Relaxed structures: GeSiO4

In GeSiO4, every Ge atom was replaced by Ti, Zr or Hf. Each began in the structure of GeSiO4, and the atoms and the lattice relaxed within its symmetry.

HfSiO4 (Fmmm), unstable to distortion according to a learned potential, relaxed in PBE (VASP):
{"group": "Fmmm", "cell": {"a": 5.595, "b": 13.583, "c": 15.072}, "sites": [["Hf", "8i", 0, 0, 0.1631], ["O", "8d", 0.25, 0, 0.25], ["O", "8e", 0.25, 0.25, 0], ["O", "16m", 0, 0.1177, 0.0889], ["Si", "8h", 0, 0.1865, 0]]}

ZrSiO4 (Fmmm), held on the lattice of GeSiO4, relaxed in PBE (VASP):
{"group": "Fmmm", "cell": {"a": 5.43, "b": 12.923, "c": 13.504}, "sites": [["O", "8d", 0.25, 0, 0.25], ["O", "8e", 0.25, 0.25, 0], ["O", "16m", 0, 0.1348, 0.103], ["Si", "8h", 0, 0.1923, 0], ["Zr", "8i", 0, 0, 0.1579]]}
